Triclinic YInGa2Al2N6 from first principles

This crystal was modelled from YGaAlN3 (P21; itself made from YGa2N3 by substitution) by replacing 50% of the Y by In in an ordered pattern.

PBEsol: plane-wave DFT (VASP), gave the structure
HSE06@PBE: hybrid DFT (GPAW), at the PBEsol geometry
MACE-MPA-0+D3(BJ): machine-learned potential, relaxed for itself

Computing times, on virtual CPUs of a shared Intel Xeon server
Method | k-points | One run
PBEsol (VASP) | 5×5×5 | not given
r2SCAN (VASP) | 5×5×5 | not given
HSE06@PBE (GPAW) | 3×3×3 | 2.6 min on 4 CPUs
MACE-MPA-0+D3(BJ) | n/a | under 1 s on 1 CPU
One run is the wall time to compute the 12-atom cell from scratch, at fixed geometry with those k-points, plus any analysis of its bands, orbitals and charges, which differs between methods.

The crystal is triclinic (P1). Its primitive cell in POSCAR format:
YInGa2Al2N6
1.0
5.7458 0.0048 -0.0049
0.0044 5.2138 0.0016
-2.8772 -0.0009 5.0043
N Al Ga In Y
6 2 2 1 1
Direct
0.6588 0.8535 0.6157
0.0492 0.8644 0.3775
0.3411 0.3528 0.3692
0.9658 0.364 0.6387
0.2927 0.9027 0.0068
0.6927 0.4188 0.9917
0.6633 0.4939 0.6512
0.3361 0.9889 0.3424
0.0141 0.4927 0.3474
0.991 0.9894 0.6586
0.3197 0.4846 0.0026
0.6755 0.9704 0.9982

Band gap (eV): PBEsol gives 1.89, HSE06@PBE gives 3.15
Formation energy (eV/atom): PBEsol gives −0.970, MACE-MPA-0+D3(BJ) gives −0.997
Volume per atom (Å³): PBEsol gives 12.49, MACE-MPA-0+D3(BJ) gives 12.53
Mean static permittivity: PBEsol gives 11.9
Bulk modulus (GPa): PBEsol gives 169, MACE-MPA-0+D3(BJ) gives 157

In PBEsol the gap is indirect; the valence edge is mainly N p; the conduction edge is mainly N s and In s.

At 0 K, PBEsol finds no imaginary vibration at the zone centre. Its PBEsol energy of mixing from YGaAlN3 and InGaAlN3 in the P21 structure is +4 meV/atom.